Computed properties of TaTiCo2Pt2Al2 (Pmm2)

TaTiCo2Pt2Al2 was modelled from TiCoPtAl (Pmma; itself made from TiAl3 by substitution) by making a 1 + 1 superlattice of Ti and Ta (100) planes (on the ordered crystal's own axes).

Method
Structure relaxed by r2SCAN in the program VASP. Relaxed separately: the machine-learned potential MACE-MPA-0.

Computing times, on virtual CPUs of a shared Intel Xeon server
Method | k-points | One run
r2SCAN (VASP) | 10×7×7 | not given
r2SCAN (GPAW) | 10×7×7 | 4.7 min on 8 CPUs
v2-sregTM (VASP) | 10×7×7 | not given
LAK (VASP) | 10×7×7 | not given
MACE-MPA-0 | n/a | under 1 s on 1 CPU
One run is the wall time to compute the 8-atom cell from scratch, at fixed geometry with those k-points, plus any analysis of its bands, orbitals and charges, which differs between methods.

The properties listed below are for a state with no moment on Co. The density of states is a broadened average over interpolated bands, and can be 20% or more from the value at the Fermi level itself. The k-mesh alone can make changes of about 3% in the density of states, so its trend here is hardly resolved.

Properties
Property | Method and value
Formation energy (eV/atom) | r2SCAN gives −0.527, MACE-MPA-0 gives −0.583
Volume per atom (Å³) | r2SCAN gives 14.03, MACE-MPA-0 gives 14.15
Bulk modulus (GPa) | MACE-MPA-0 gives 203
Density of states within 0.4 eV of E_F (states/eV per atom) | r2SCAN gives 0.71

It has no band gap in r2SCAN.

Stability
At 0 K, MACE-MPA-0 finds no imaginary vibration in a supercell of 64 atoms.

Structure
The crystal is orthorhombic (Pmm2). Its primitive cell in fractional coordinates:
a, b, c = 3.651, 5.545, 5.546 Å; α, β, γ = 90°, 90°, 90°
Al 0.5 0.499 0.4968
Al 0.5 0.001 0.4968
Ta 0 0.75 0.8017
Ti 0 0.25 0.1985
Co 0.5 0.004 0.0027
Co 0.5 0.496 0.0027
Pt 0 0.75 0.2764
Pt 0 0.25 0.7244